Relaxed structures: Mn2FeCo4Ni5

Biaxial strain was applied to Mn2FeCo4Ni5 in the (001) plane. Positive strain is tensile. Indices refer to the conventional cell of the ordered crystal (Pmm2). On the tetragonal axes of the simpler crystal in which Co and Ni aren't told apart, (001) is of the type {001}. The atoms and the rest of the lattice relaxed, so that the only stress is the imposed one.

Mn2FeCo4Ni5 (Pmm2), -1.5% biaxial strain in the (001) plane, spin-polarized, relaxed in PBEsol (VASP):
{"group": "Pmm2", "cell": {"a": 3.435, "b": 3.46, "c": 10.506}, "sites": [["Co", "1b", 0, 0.5, 0.8294], ["Co", "1c", 0.5, 0, 0.1681], ["Co", "1c", 0.5, 0, 0.5028], ["Co", "1d", 0.5, 0.5, 0.6664], ["Fe", "1a", 0, 0, 0.3343], ["Mn", "1a", 0, 0, 0.6679], ["Mn", "1a", 0, 0, 0.9975], ["Ni", "1b", 0, 0.5, 0.1683], ["Ni", "1b", 0, 0.5, 0.4996], ["Ni", "1c", 0.5, 0, 0.8318], ["Ni", "1d", 0.5, 0.5, 0.3341], ["Ni", "1d", 0.5, 0.5, 0.9998]]}

Mn2FeCo4Ni5 (Pmm2), +1.5% biaxial strain in the (001) plane, spin-polarized, relaxed in PBEsol (VASP):
{"group": "Pmm2", "cell": {"a": 3.539, "b": 3.565, "c": 10.159}, "sites": [["Co", "1b", 0, 0.5, 0.8298], ["Co", "1c", 0.5, 0, 0.1688], ["Co", "1c", 0.5, 0, 0.502], ["Co", "1d", 0.5, 0.5, 0.666], ["Fe", "1a", 0, 0, 0.334], ["Mn", "1a", 0, 0, 0.6677], ["Mn", "1a", 0, 0, 0.9982], ["Ni", "1b", 0, 0.5, 0.1686], ["Ni", "1b", 0, 0.5, 0.4988], ["Ni", "1c", 0.5, 0, 0.8323], ["Ni", "1d", 0.5, 0.5, 0.0003], ["Ni", "1d", 0.5, 0.5, 0.3336]]}

Mn2FeCo4Ni5 (Pmm2), +3% biaxial strain in the (001) plane, spin-polarized, relaxed in PBEsol (VASP):
{"group": "Pmm2", "cell": {"a": 3.592, "b": 3.618, "c": 9.978}, "sites": [["Co", "1b", 0, 0.5, 0.8302], ["Co", "1c", 0.5, 0, 0.169], ["Co", "1c", 0.5, 0, 0.5013], ["Co", "1d", 0.5, 0.5, 0.6657], ["Fe", "1a", 0, 0, 0.3338], ["Mn", "1a", 0, 0, 0.6677], ["Mn", "1a", 0, 0, 0.9985], ["Ni", "1b", 0, 0.5, 0.1688], ["Ni", "1b", 0, 0.5, 0.4982], ["Ni", "1c", 0.5, 0, 0.8327], ["Ni", "1d", 0.5, 0.5, 0.0006], ["Ni", "1d", 0.5, 0.5, 0.3334]]}

Mn2FeCo4Ni5 (Pmm2), +3% biaxial strain in the (001) plane, other dimensions held, spin-polarized, relaxed in PBEsol (VASP):
{"group": "Pmm2", "cell": {"a": 3.592, "b": 3.618, "c": 10.334}, "sites": [["Co", "1b", 0, 0.5, 0.83], ["Co", "1c", 0.5, 0, 0.1696], ["Co", "1c", 0.5, 0, 0.5009], ["Co", "1d", 0.5, 0.5, 0.6654], ["Fe", "1a", 0, 0, 0.334], ["Mn", "1a", 0, 0, 0.6678], ["Mn", "1a", 0, 0, 0.9983], ["Ni", "1b", 0, 0.5, 0.1693], ["Ni", "1b", 0, 0.5, 0.4979], ["Ni", "1c", 0.5, 0, 0.8326], ["Ni", "1d", 0.5, 0.5, 0.0007], ["Ni", "1d", 0.5, 0.5, 0.3335]]}
